Relaxed structures: GeSi5N8

In GeSi5N8, one Si atom in 10 (site 2 of 2) was replaced by Al or Sb. All runs used one cell of 28 atoms, in which the atoms and the lattice relaxed.

Al substituting for Si (site 2 of 2) in GeSi5N8 (I-4), 1 in 10, spin-polarized, relaxed in PBE (VASP):
{"group": "P-4", "cell": {"a": 6.556, "c": 6.642}, "sites": [["Al", "1c", 0.5, 0.5, 0], ["Ge", "2g", 0, 0.5, 0.2458], ["N", "4h", 0.0365, 0.216, 0.652], ["N", "4h", 0.0374, 0.2701, 0.0866], ["N", "4h", 0.2283, 0.5339, 0.4086], ["N", "4h", 0.2654, 0.5331, 0.8376], ["Si", "1b", 0, 0, 0.5], ["Si", "4h", 0.1152, 0.7484, 0.8695], ["Si", "4h", 0.2482, 0.3805, 0.6248]]}

Sb substituting for Si (site 2 of 2) in GeSi5N8 (I-4), 1 in 10, spin-polarized, relaxed in PBE (VASP):
{"group": "P-4", "cell": {"a": 6.618, "c": 6.747}, "sites": [["Ge", "2g", 0, 0.5, 0.2401], ["N", "4h", 0.0412, 0.2108, 0.6485], ["N", "4h", 0.0433, 0.2678, 0.0846], ["N", "4h", 0.2298, 0.5338, 0.4019], ["N", "4h", 0.2397, 0.5354, 0.8199], ["Sb", "1c", 0.5, 0.5, 0], ["Si", "1b", 0, 0, 0.5], ["Si", "4h", 0.1021, 0.7534, 0.8655], ["Si", "4h", 0.244, 0.3774, 0.6137]]}
